Relaxed structures: RuWO5

The amount of F in RuWO5 was varied, by putting it in place of one O atom (next to 2 Ru and 1 W) in cells of 28, 14 and 7 atoms. In each cell the atoms and the lattice relaxed.

RuWO5 (Amm2), relaxed in LDA (SIESTA):
{"group": "Amm2", "cell": {"a": 3.713, "b": 3.866, "c": 12.198}, "sites": [["O", "2a", 0, 0, 0.3233], ["O", "2a", 0, 0, 0.6831], ["O", "2a", 0, 0, 0.996], ["O", "2b", 0.5, 0, 0.1537], ["O", "2b", 0.5, 0, 0.8418], ["Ru", "2a", 0, 0, 0.152], ["W", "2a", 0, 0, 0.85]]}

F substituting for O (next to 2 Ru and 1 W) in RuWO5 (Amm2), 5% F, relaxed in PBEsol (Quantum ESPRESSO):
28
Lattice="-6.1733 -3.7312 -1.9596 -6.1733 3.7312 1.9596 0 0.0022 -7.8424" pbc="T T T"
O -4.954 -1.871 -6.888
O -11.566 0.002 -6.862
O -7.042 0.002 -6.862
Ru -4.963 0.002 -6.862
O -3.047 0.002 -6.862
W -1.264 0.002 -6.862
O -4.954 1.874 -6.836
Ru -11.115 -0.002 -4.997
O -9.186 -0.038 -4.994
O -7.273 -1.892 -4.891
W -7.386 0 -4.909
O -5.376 -0.007 -4.909
O -0.893 0.014 -4.888
O -7.346 1.865 -4.892
O -4.997 1.871 -2.967
O -4.997 -1.869 -2.914
F -11.403 0.001 -2.941
O -7.101 0.001 -2.941
Ru -5.015 0.001 -2.941
O -3.075 0.001 -2.941
W -1.324 0.001 -2.941
O -7.346 -1.863 -0.99
W -7.386 0.001 -0.973
O -5.376 0.008 -0.973
O -0.893 -0.013 -0.994
O -7.273 1.894 -0.99
Ru -11.115 0.004 -0.885
O -9.186 0.04 -0.888

F substituting for O (next to 2 Ru and 1 W) in RuWO5 (Amm2), 5% F, relaxed in LDA (SIESTA):
28
Lattice="-6.1226 -3.7066 -1.9424 -6.1226 3.7066 1.9424 0 0.0025 -7.7746" pbc="T T T"
O -4.921 -1.858 -6.823
O -11.468 0.002 -6.803
O -6.99 0.002 -6.803
Ru -4.92 0.002 -6.803
O -3.026 0.002 -6.803
W -1.252 0.002 -6.803
O -4.921 1.862 -6.783
Ru -11.024 -0.002 -4.95
O -9.114 -0.041 -4.95
W -7.326 0 -4.866
O -5.326 -0.001 -4.866
O -7.197 -1.88 -4.848
O -0.887 0.016 -4.846
O -7.279 1.853 -4.849
O -4.965 -1.857 -2.894
F -11.318 0.001 -2.915
O -7.048 0.001 -2.915
Ru -4.971 0.001 -2.915
O -3.053 0.001 -2.915
W -1.31 0.001 -2.915
O -4.965 1.859 -2.937
O -7.279 -1.851 -0.982
W -7.326 0.002 -0.965
O -5.326 0.003 -0.965
O -0.887 -0.014 -0.985
O -7.197 1.881 -0.983
Ru -11.024 0.004 -0.881
O -9.114 0.043 -0.881

F substituting for O (next to 2 Ru and 1 W) in RuWO5 (Amm2), 10% F, relaxed in PBEsol (Quantum ESPRESSO):
14
Lattice="0.0013 3.7313 3.9289 0.0013 -3.7313 3.9289 6.2023 0 -1.9624" pbc="T T T"
W 4.941 0 -0.996
O 3.155 0 -0.895
O 0.778 0 0.997
O 5.331 0 0.988
O 5.082 -1.854 2.936
Ru 1.206 0 2.861
O 3.141 0 2.859
W 4.89 0 2.931
O 5.082 1.854 2.936
O 1.203 -1.867 2.959
O 1.203 1.867 2.959
F 0.919 0 4.923
O 5.28 0 4.893
Ru 1.221 0 6.988

F substituting for O (next to 2 Ru and 1 W) in RuWO5 (Amm2), 10% F, relaxed in LDA (SIESTA):
14
Lattice="-0.0009 3.7052 3.8954 -0.0009 -3.7052 3.8954 6.1516 0 -1.9492" pbc="T T T"
W 4.902 0 -0.992
O 3.125 0 -0.889
O 0.775 0 0.988
O 5.281 0 0.975
Ru 1.194 0 2.84
O 3.109 0 2.832
O 1.181 -1.854 2.935
O 5.053 -1.84 2.908
W 4.849 0 2.902
O 5.053 1.84 2.908
O 1.181 1.854 2.935
O 5.231 0 4.847
F 0.906 0 4.882
Ru 1.208 0 6.926

F substituting for O (next to 2 Ru and 1 W) in RuWO5 (Amm2), 20% F, relaxed in PBEsol (Quantum ESPRESSO):
7
Lattice="0 -3.7082 0 0 0 4.0414 -6.1811 0 2.0207" pbc="T T T"
O -1.038 -1.854 1.01
O -3.054 0 1.01
W -1.306 0 1.01
F -5.269 0 3.031
O -0.937 0 3.031
O -5.015 -1.854 5.052
Ru -5.016 0 5.052

F substituting for O (next to 2 Ru and 1 W) in RuWO5 (Amm2), 20% F, relaxed in LDA (SIESTA):
7
Lattice="0 -3.6816 0 0 0 4.0048 -6.1169 0 2.0024" pbc="T T T"
O -1.005 -1.841 1.001
O -3.029 0 1.001
W -1.289 0 1.001
F -5.211 0 3.004
O -0.938 0 3.004
O -4.973 -1.841 5.006
Ru -4.965 0 5.006
